Ga4Al3P2As5 (Imm2)

The starting structure is that of GaAs (F-43m), with 3/7 of the Ga replaced by Al and 2/7 of the As replaced by P in one ordered arrangement.

VASP relaxed the cell in HSE06, with PBE PAW potentials (Al, P, Ga_d, As), a 450 eV cutoff, Gaussian smearing of 0.02 eV, 25% exact exchange screened at 0.2 1/Å, and energies, forces and stresses corrected to twice the k-points along each axis by r2SCAN's change. A copy was also relaxed with r2SCAN (VASP) and the machine-learned potential PET-MAD-S 1.6.

Computing times, on virtual CPUs of a shared AMD EPYC server
Method | k-points | One run
HSE06 (VASP) | 3×3×3 | 17 min on 16 CPUs
r2SCAN (VASP) | 6×6×6 | 4.3 min on 8 CPUs
OFR2 (VASP) | 6×6×6 | 5.8 min on 2 CPUs
r2SCAN+rVV10 (VASP) | 6×6×6 | 23 min on 4 CPUs
HSEsol (VASP) | 3×3×3 | 6.4 min on 16 CPUs
PET-MAD-S 1.6 | n/a | under 1 s on 1 CPU
One run is the wall time to compute the 14-atom cell from scratch, at fixed geometry with those k-points, plus any analysis of its bands, orbitals and charges, which differs between methods. Semilocal runs correct the energies, forces and stresses of HSE06 (VASP) for a coarse k-mesh, and a single run's time leaves them out.

The formation energy's elemental references include orthorhombic P. The HSE06 k-mesh is coarse, which can put its gap about 0.1 eV off.

The crystal is orthorhombic (Imm2). Its primitive cell in POSCAR format:
Ga4Al3P2As5
1.0
0 -3.9698 0
-3.9697 0 0
1.9848 -1.9849 -19.6364
Al P Ga As
3 2 4 5
Direct
0.4314 0.5686 0.1371
0.8586 0.1414 0.2828
0.7128 0.2872 0.5743
0.606 0.894 0.788
0.4653 0.0347 0.0695
0.9994 0.0006 0.0012
0.2857 0.7143 0.4286
0.14 0.86 0.72
0.5721 0.4279 0.8558
0.895 0.605 0.2099
0.3222 0.1778 0.3555
0.7492 0.7508 0.5016
0.1765 0.3235 0.647
0.0357 0.4643 0.9285

Property | Method and value
Band gap (eV) | HSE06 gives 2.09, r2SCAN gives 1.67
Formation energy (eV/atom) | HSE06 gives −0.551, r2SCAN gives −0.545, PET-MAD-S 1.6 gives −0.535
Volume per atom (Å³) | HSE06 gives 22.10, r2SCAN gives 22.07, PET-MAD-S 1.6 gives 22.12
Bulk modulus (GPa) | PET-MAD-S 1.6 gives 69

In HSE06 the gap is direct. PBEsol in the program VASP disagrees on the formation energy, giving −0.385 eV/atom.

At 0 K, PET-MAD-S 1.6 finds no imaginary vibration in a supercell of 56 atoms.